Orthorhombic HfGeSi2O8 from first principles

HfGeSi2O8 was built from SnSiO4 (Pmmm; itself made from SiO2 by substitution) by replacing Sn by Ge, then replacing 50% of the Ge by Hf in an ordered pattern.

VASP relaxed the cell in PBE, with PBE PAW potentials (O, Si, Ge_d, Hf_pv), a 520 eV cutoff, Gaussian smearing of 0.02 eV. That geometry also served for the hybrid PBE0@PBE (GPAW). A copy was also relaxed with the machine-learned potential MACE-MPA-0.

Computing times, on virtual CPUs of a shared server
Method | k-points | One run
PBE (VASP) | 9×4×4 | not given
LAK (VASP) | 9×4×4 | not given
PBE0@PBE (GPAW) | 5×2×2 | 2.5 min on 2 CPUs
MACE-MPA-0 | n/a | under 1 s on 1 CPU
One run is the wall time to compute the 12-atom cell from scratch, at fixed geometry with those k-points, plus any analysis of its bands, orbitals and charges, which differs between methods.

A machine-learned potential finds that this structure, once disturbed, distorts and gains at least 6 meV per atom.

{"space_group": "Pmmm (No. 47)", "abc_angstrom": [2.88, 6.374, 6.386], "angles": [90, 90, 90], "sites": [["O", "2q", 0, 0, 0.3114], ["O", "2p", 0.5, 0.2961, 0.5], ["O", "2r", 0, 0.5, 0.2134], ["O", "2o", 0.5, 0.1751, 0], ["Si", "1d", 0.5, 0, 0.5], ["Si", "1a", 0, 0, 0], ["Hf", "1f", 0.5, 0.5, 0], ["Ge", "1g", 0, 0.5, 0.5]]}

At 0 K, PBE finds it unstable, with imaginary vibration at the zone centre (down to 108i cm⁻¹).

Property | Method and value
Band gap (eV) | PBE gives 1.62, PBE0@PBE gives 4.23
Formation energy (eV/atom) | PBE gives −2.408, MACE-MPA-0 gives −2.595
Volume per atom (Å³) | PBE gives 9.77, MACE-MPA-0 gives 9.65
Bulk modulus (GPa) | PBE gives 226, MACE-MPA-0 gives 230
Harmonic-mean electron mass (m_e) | PBE gives 0.408
Harmonic-mean hole mass (m_e) | PBE gives 1.77

In PBE the gap is direct; the valence edge is mainly O p; the conduction edge is mainly Hf d and Ge s.